Relaxed structures: Zr2Pt2AlBi

In Zr2Pt2AlBi, a fraction x of the Zr atoms was replaced by Hf. Every composition used one cell of 12 atoms with 4 of these sites, and the atoms and the lattice relaxed.

Zr2Pt2AlBi (I-42d), relaxed in PBEsol (VASP):
{"group": "I-42d", "cell": {"a": 6.327, "c": 12.617}, "sites": [["Al", "4a", 0, 0, 0], ["Bi", "4b", 0, 0, 0.5], ["Pt", "8d", 0.2293, 0.75, 0.125], ["Zr", "8c", 0, 0, 0.246]]}

HfZr3Pt4Al2Bi2 (C2), relaxed in PBEsol (VASP):
{"group": "C2", "cell": {"a": 8.93, "b": 12.601, "c": 6.312, "beta": 134.89}, "sites": [["Al", "2a", 0, 0.0002, 0], ["Al", "2b", 0, 0.2498, 0.5], ["Bi", "2a", 0, 0.5001, 0], ["Bi", "2b", 0, 0.7492, 0.5], ["Hf", "2b", 0, 0.0041, 0.5], ["Pt", "4c", 0.2279, 0.1244, 0.9764], ["Pt", "4c", 0.248, 0.8758, 0.4792], ["Zr", "2a", 0, 0.2461, 0], ["Zr", "2a", 0, 0.7543, 0], ["Zr", "2b", 0, 0.4958, 0.5]]}

HfZrPt2AlBi (I-4), relaxed in PBEsol (VASP):
{"group": "I-4", "cell": {"a": 6.311, "c": 12.585}, "sites": [["Al", "2a", 0, 0, 0], ["Al", "2c", 0, 0.5, 0.25], ["Bi", "2b", 0, 0, 0.5], ["Bi", "2d", 0, 0.5, 0.75], ["Hf", "4e", 0, 0, 0.2457], ["Pt", "8g", 0.2297, 0.7496, 0.1264], ["Zr", "4f", 0, 0.5, 0.0042]]}

Hf3ZrPt4Al2Bi2 (C2), relaxed in PBEsol (VASP):
{"group": "C2", "cell": {"a": 8.909, "b": 12.564, "c": 6.297, "beta": 134.89}, "sites": [["Al", "2a", 0, 0.0002, 0], ["Al", "2b", 0, 0.2498, 0.5], ["Bi", "2a", 0, 0.5001, 0], ["Bi", "2b", 0, 0.7492, 0.5], ["Hf", "2a", 0, 0.2458, 0], ["Hf", "2a", 0, 0.7547, 0], ["Hf", "2b", 0, 0.0044, 0.5], ["Pt", "4c", 0.2283, 0.1258, 0.9765], ["Pt", "4c", 0.2485, 0.8744, 0.48], ["Zr", "2b", 0, 0.4956, 0.5]]}

Hf2Pt2AlBi (I-42d), relaxed in PBEsol (VASP):
{"group": "I-42d", "cell": {"a": 6.296, "c": 12.545}, "sites": [["Al", "4a", 0, 0, 0], ["Bi", "4b", 0, 0, 0.5], ["Hf", "8c", 0, 0, 0.2454], ["Pt", "8d", 0.23, 0.75, 0.125]]}
